Relaxed structures: Y2ScRh3

Films of Y2ScRh3 were cut with (010) or (100) faces. Each has the bulk's composition, and bare surfaces. Indices refer to the conventional cell of the ordered crystal (Cmmm). On the cubic axes of the simpler crystal in which Sc and Y aren't told apart, (010) is of the type {110} and (100) is of the type {110}. The in-plane lattice was held at the bulk's, and all atoms relaxed.

Y2ScRh3 (Cmmm), relaxed in PBEsol:
{"group": "Cmmm", "cell": {"a": 4.697, "b": 14.069, "c": 3.325}, "sites": [["Rh", "2c", 0, 0.5, 0.5], ["Rh", "4j", 0, 0.1589, 0.5], ["Sc", "2a", 0, 0, 0], ["Y", "4i", 0, 0.3352, 0]]}

The (010) surface of Y2ScRh3 (Cmmm), 14.1 Å film, relaxed in r2SCAN:
12
Lattice="3.3549 0 0 0 4.7404 0 0 0 24.6706" pbc="T T F"
Y 0 0 6.388
Rh 1.677 2.37 6.757
Rh 1.677 0 8.756
Sc 0 2.37 8.781
Y 0 0 11.107
Rh 1.677 2.37 11.088
Rh 1.677 0 13.583
Y 0 2.37 13.564
Sc 0 0 15.889
Rh 1.677 2.37 15.914
Rh 1.677 0 17.913
Y 0 2.37 18.283

The (010) surface of Y2ScRh3 (Cmmm), 14.1 Å film, relaxed in PBEsol:
12
Lattice="3.3245 0 0 0 4.6974 0 0 0 24.6706" pbc="T T F"
Y 0 0 6.436
Rh 1.662 2.349 6.809
Rh 1.662 0 8.784
Sc 0 2.349 8.819
Y 0 0 11.119
Rh 1.662 2.349 11.104
Rh 1.662 0 13.566
Y 0 2.349 13.552
Sc 0 0 15.852
Rh 1.662 2.349 15.887
Rh 1.662 0 17.861
Y 0 2.349 18.235

The (100) surface of Y2ScRh3 (Cmmm), 9.4 Å film, relaxed in r2SCAN:
24
Lattice="14.1962 0 0 0 3.3549 0 0 0 20.0465" pbc="T T F"
Y 2.374 0 6.358
Y 11.822 0 6.358
Sc 7.098 0 6.54
Rh 0 1.677 6.693
Rh 4.867 1.677 6.66
Rh 9.33 1.677 6.66
Rh 2.283 1.677 8.721
Rh 11.913 1.677 8.721
Sc 0 0 8.773
Y 4.754 0 8.876
Y 9.442 0 8.876
Rh 7.098 1.677 8.874
Y 2.344 0 11.17
Y 11.852 0 11.17
Rh 0 1.677 11.173
Sc 7.098 0 11.274
Rh 4.815 1.677 11.326
Rh 9.381 1.677 11.326
Rh 2.231 1.677 13.387
Rh 7.098 1.677 13.353
Rh 11.965 1.677 13.387
Sc 0 0 13.506
Y 4.724 0 13.689
Y 9.472 0 13.689

The (100) surface of Y2ScRh3 (Cmmm), 9.4 Å film, relaxed in PBEsol:
24
Lattice="14.0687 0 0 0 3.3245 0 0 0 20.0465" pbc="T T F"
Y 2.355 0 6.385
Y 11.714 0 6.385
Sc 7.034 0 6.569
Rh 0 1.662 6.728
Rh 4.813 1.662 6.696
Rh 9.256 1.662 6.696
Rh 2.265 1.662 8.726
Rh 11.803 1.662 8.726
Sc 0 0 8.79
Y 4.708 0 8.89
Y 9.361 0 8.89
Rh 7.034 1.662 8.876
Y 2.326 0 11.157
Y 11.742 0 11.157
Rh 0 1.662 11.17
Sc 7.034 0 11.257
Rh 4.769 1.662 11.32
Rh 9.3 1.662 11.32
Rh 7.034 1.662 13.319
Rh 2.222 1.662 13.35
Rh 11.847 1.662 13.35
Sc 0 0 13.477
Y 4.68 0 13.661
Y 9.389 0 13.661
